Relaxed structures: LaAgHf2O6

In LaAgHf2O6, one O atom in 24 (site 3 of 4) was replaced by N or Cl. All runs used one cell of 40 atoms, in which the atoms and the lattice relaxed.

N substituting for O (site 3 of 4) in LaAgHf2O6 (Pmn21), 1 in 24, spin-polarized, relaxed in PBE:
40
Lattice="0 -5.8589 -5.6855 0 5.855 -5.6815 8.2227 0.002 5.6835" pbc="T T T"
La 0.01 1.115 -8.591
O 0.042 -1.299 -8.1
O 2.391 0.198 -7.284
O 2.48 -2.611 -6.796
O 0.004 -4.257 -6.227
La 4.111 -1.138 -5.798
Hf 2.058 -4.303 -5.705
Hf 2.034 1.529 -5.694
Ag 0.019 4.415 -5.693
O 4.111 1.307 -5.264
O 1.694 -0.18 -4.428
O 6.529 -0.18 -4.428
O 1.749 5.68 -4.44
O 1.629 -3.252 -3.943
O 1.639 2.604 -3.942
O 6.584 2.604 -3.942
O 4.111 4.277 -3.428
N 4.111 -1.552 -3.314
Ag 4.111 0.936 -3.002
Hf 2.004 -1.555 -2.858
Hf 6.219 -1.555 -2.858
Hf 2.087 4.312 -2.875
Hf 6.136 4.312 -2.875
Ag 4.111 -4.008 -2.839
O 5.832 -5.657 -1.603
O 2.331 0.191 -1.586
O 5.892 0.191 -1.586
O 2.44 -2.623 -1.101
O 5.783 -2.623 -1.101
O 5.743 3.248 -1.11
O 8.218 1.602 -0.541
La 4.111 -1.129 -0.115
Hf 6.188 -4.327 -0.012
Ag 8.204 -1.44 -0.011
Hf 6.165 1.556 -0.019
O 4.111 1.318 0.412
O 6.474 -0.175 1.242
O 6.594 2.607 1.742
La 8.213 1.119 2.776
O 8.181 -1.296 3.267

Cl substituting for O (site 3 of 4) in LaAgHf2O6 (Pmn21), 1 in 24, relaxed in PBE:
40
Lattice="0 -5.9026 -5.6852 0 5.8812 -5.6632 8.419 0.0107 5.6742" pbc="T T T"
La 0.053 1.168 -8.588
O 0.135 -1.324 -8.067
O 2.4 0.15 -7.221
O 2.549 -2.631 -6.819
O 0.002 1.578 -6.217
La 4.21 -1.036 -6.023
Hf 2.103 -4.321 -5.718
Hf 2.089 1.559 -5.675
Ag 0.036 -1.449 -5.59
O 4.21 1.335 -5.353
O 1.835 5.784 -4.364
O 1.753 -0.125 -4.315
O 6.666 -0.125 -4.315
O 1.577 -3.216 -3.974
O 1.657 2.647 -3.945
O 6.762 2.647 -3.945
Cl 4.21 -2.057 -3.4
O 4.21 4.325 -3.395
Ag 4.21 -4.709 -2.94
Ag 4.21 1.33 -2.883
Hf 2.149 4.323 -2.912
Hf 6.27 4.323 -2.912
Hf 1.781 -1.523 -2.774
Hf 6.638 -1.523 -2.774
O 6.019 -5.731 -1.558
O 2.327 0.136 -1.549
O 6.092 0.136 -1.549
O 2.435 -2.61 -1.094
O 5.984 -2.61 -1.094
O 5.87 3.272 -1.134
O 8.417 -4.303 -0.554
La 4.21 -1.106 -0.195
Hf 6.33 -4.322 -0.011
Hf 6.316 1.582 -0.032
Ag 8.383 4.454 0.096
O 4.21 1.281 0.259
O 6.584 -0.097 1.299
O 6.842 2.686 1.711
La 8.366 1.189 2.76
O 8.284 -1.302 3.281
